Monoclinic Hf3WC4 from first principles

The starting structure is that of TiNbC2 (R-3m), with Ti replaced by Hf and Nb replaced by equal parts of Hf and W in one ordered arrangement.

We optimised the atoms and lattice with plane-wave r2SCAN in our DFT code, keeping the symmetry. For comparison we relaxed it with PBEsol (our DFT code) and the machine-learned potential PET-OMAD-S.

Computing times, on virtual CPUs of a shared AMD EPYC server
Method | k-points | One run
r2SCAN (our DFT code) | 12×12×7 | 1.8 min on 2 CPUs
r2SCAN (VASP) | 12×12×7 | not given
PBEsol (our DFT code) | 12×12×7 | 98 s on 1 CPU
r2SCAN+SOC (our DFT code) | 12×12×7 | 3.1 min on 6 CPUs
r2SCAN-L (VASP) | 12×12×7 | not given
HSE06 (our DFT code) | 11×11×7 | 1.9 min on 12 CPUs
HISS (our DFT code) | 11×11×7 | 2 min on 12 CPUs
PET-OMAD-S | n/a | under 1 s on 1 CPU
One run is the wall time to compute the 8-atom cell from scratch, at fixed geometry with those k-points, plus any analysis of its bands, orbitals and charges, which differs between methods.

The formation energy's elemental references include diamond-cubic C. The density of states is a broadened average over interpolated bands, and can be 20% or more from the value at the Fermi level itself.

Property | r2SCAN | PBEsol | PET-OMAD-S
Formation energy (eV/atom) | −0.855 | −0.770 | −0.788
Volume per atom (Å³) | 11.81 | 11.59 | 11.60
Bulk modulus (GPa) | n/a | 285 | 260
Density of states at E_F (states/eV per atom) | 0.28 | 0.29 | n/a
Shear modulus (GPa) | n/a | 210 | 170
Debye temperature from elasticity (K) | n/a | 568 | 513
Highest phonon at Γ (cm⁻¹) | n/a | 704 | 689

It has no band gap in r2SCAN, and the states at the Fermi level are mainly W d, C p and Hf d. It has none in HSE06 or HISS either.

At 0 K, PBEsol finds no imaginary vibration at the zone centre.

The crystal is monoclinic (C2/m). Its primitive cell in extended XYZ format, in Å:
8
Lattice="5.349 -1.6096 0.0006 5.349 1.6096 0.0006 -0.9776 0 5.4847" pbc="T T T"
C 8.769 0 3.48
C 5.773 0 4.834
C 3.948 0 0.652
C 0.952 0 2.006
Hf 1.912 0 4.118
Hf 7.808 0 1.368
Hf 4.86 0 2.743
W 0 0 0